Relaxed structures: CaPtH4

In CaPtH4, every Ca atom was replaced by Mg, Sr or Ba. Each began in the structure of CaPtH4, and the atoms and the lattice relaxed within its symmetry.

CaPtH4 (Immm), relaxed in LDA (GPAW):
{"group": "Immm", "cell": {"a": 3.794, "b": 4.691, "c": 6.709}, "sites": [["Ca", "2a", 0, 0, 0], ["H", "8l", 0, 0.251, 0.3312], ["Pt", "2c", 0, 0, 0.5]]}

CaPtH4 (Immm), relaxed in OFR2 (VASP):
{"group": "Immm", "cell": {"a": 3.878, "b": 4.75, "c": 6.811}, "sites": [["Ca", "2a", 0, 0, 0], ["H", "8l", 0, 0.2485, 0.3331], ["Pt", "2c", 0, 0, 0.5]]}

MgPtH4 (Immm), relaxed in PBEsol (Quantum ESPRESSO):
{"group": "Immm", "cell": {"a": 2.983, "b": 4.523, "c": 8.443}, "sites": [["H", "8l", 0, 0.2437, 0.3553], ["Mg", "2a", 0, 0, 0], ["Pt", "2c", 0, 0, 0.5]]}

MgPtH4 (Immm), relaxed in OFR2 (VASP):
{"group": "Immm", "cell": {"a": 2.98, "b": 4.502, "c": 8.721}, "sites": [["H", "8l", 0, 0.2459, 0.3609], ["Mg", "2a", 0, 0, 0], ["Pt", "2c", 0, 0, 0.5]]}

SrPtH4 (Immm), relaxed in OFR2 (VASP):
{"group": "Immm", "cell": {"a": 4.196, "b": 4.883, "c": 6.998}, "sites": [["H", "8l", 0, 0.2427, 0.3375], ["Pt", "2c", 0, 0, 0.5], ["Sr", "2a", 0, 0, 0]]}

BaPtH4 (Immm), relaxed in PBEsol (Quantum ESPRESSO):
{"group": "Immm", "cell": {"a": 4.514, "b": 4.935, "c": 7.318}, "sites": [["Ba", "2a", 0, 0, 0], ["H", "8l", 0, 0.2406, 0.3439], ["Pt", "2c", 0, 0, 0.5]]}

BaPtH4 (Immm), relaxed in LDA (GPAW):
{"group": "Immm", "cell": {"a": 4.477, "b": 4.859, "c": 7.233}, "sites": [["Ba", "2a", 0, 0, 0], ["H", "8l", 0, 0.2431, 0.343], ["Pt", "2c", 0, 0, 0.5]]}

BaPtH4 (Immm), relaxed in OFR2 (VASP):
{"group": "Immm", "cell": {"a": 4.506, "b": 4.955, "c": 7.322}, "sites": [["Ba", "2a", 0, 0, 0], ["H", "8l", 0, 0.2391, 0.3439], ["Pt", "2c", 0, 0, 0.5]]}

SrPtH4 (Immm), held on the lattice of CaPtH4, relaxed in r2SCAN (VASP):
{"group": "Immm", "cell": {"a": 3.927, "b": 4.796, "c": 6.894}, "sites": [["H", "8l", 0, 0.2436, 0.3349], ["Pt", "2c", 0, 0, 0.5], ["Sr", "2a", 0, 0, 0]]}

SrPtH4 (Immm), held on the lattice of CaPtH4, relaxed in PBEsol (Quantum ESPRESSO):
{"group": "Immm", "cell": {"a": 3.846, "b": 4.747, "c": 6.8}, "sites": [["H", "8l", 0, 0.2475, 0.332], ["Pt", "2c", 0, 0, 0.5], ["Sr", "2a", 0, 0, 0]]}

SrPtH4 (Immm), held on the lattice of CaPtH4, relaxed in OFR2 (VASP):
{"group": "Immm", "cell": {"a": 3.877, "b": 4.75, "c": 6.811}, "sites": [["H", "8l", 0, 0.2469, 0.3328], ["Pt", "2c", 0, 0, 0.5], ["Sr", "2a", 0, 0, 0]]}
